Relaxed structures: FeCoB2

In FeCoB2, every Co atom was replaced by Mn, Ni, Pd or Pt. Each began in the structure of FeCoB2, and the atoms and the lattice relaxed within its symmetry.

FePdB2 (I-4m2), held on the lattice of FeCoB2, spin-polarized, relaxed in PBEsol (VASP):
{"group": "I-4m2", "cell": {"a": 2.909, "c": 14.575}, "sites": [["B", "4e", 0, 0, 0.1466], ["B", "4f", 0, 0.5, 0.5785], ["Fe", "4f", 0, 0.5, 0.052], ["Pd", "4e", 0, 0, 0.3047]]}
